Trigonal Y5C from first principles

The starting structure is a calculated one, made by putting other elements into a structure from the Materials Project or the Crystallography Open Database and relaxing it with the learned potential PET-OMat.

How was it computed?
VASP relaxed the cell in r2SCAN, with PBE PAW potentials (C, Y_sv), a 520 eV cutoff, Gaussian smearing of 0.1 eV. That geometry also served for TASK (VASP). A copy was also relaxed with PBEsol (Quantum ESPRESSO) and the machine-learned potential MACE-MPA-0.

Computing times, on virtual CPUs of a shared Intel Xeon server
Method | k-points | One run
r2SCAN (VASP) | 12×12×12 | not given
PBEsol (Quantum ESPRESSO) | 12×12×12 | 3.6 min on 8 CPUs
TASK (VASP) | 12×12×12 | not given
MACE-MPA-0 | n/a | under 1 s on 1 CPU
One run is the wall time to compute the 6-atom cell from scratch, at fixed geometry with those k-points, plus any analysis of its bands, orbitals and charges, which differs between methods.

The formation energy's elemental references include diamond-cubic C. TASK is a meta-GGA for band gaps, whose exchange depends strongly on the kinetic energy density, with LDA correlation. The density of states is a broadened average over interpolated bands, and can be 20% or more from the value at the Fermi level itself.

What does the calculation predict?
Property | Method and value
Formation energy (eV/atom) | r2SCAN gives −0.205, PBEsol gives −0.143, MACE-MPA-0 gives −0.148
Volume per atom (Å³) | r2SCAN gives 28.37, PBEsol gives 26.74, MACE-MPA-0 gives 27.77
Bulk modulus (GPa) | MACE-MPA-0 gives 49
Density of states at E_F (states/eV per atom) | r2SCAN gives 1.13, PBEsol gives 1.06, TASK gives 1.02

It has no band gap in r2SCAN, and the states at the Fermi level are mainly Y d and Y p.

What is known of its stability?
At 0 K, MACE-MPA-0 finds no imaginary vibration in a supercell of 24 atoms.

Where are the atoms?
The crystal is trigonal (R-3m). Its primitive cell in POSCAR format:
Y5C
1.0
0 3.6028 0
-3.1201 1.8014 0
1.04 -1.8014 15.1421
C Y
1 5
Direct
0.5 0.5 0.5
0 0 0
0.1964 0.1964 0.5891
0.8036 0.8036 0.4109
0.3976 0.3976 0.1929
0.6024 0.6024 0.8071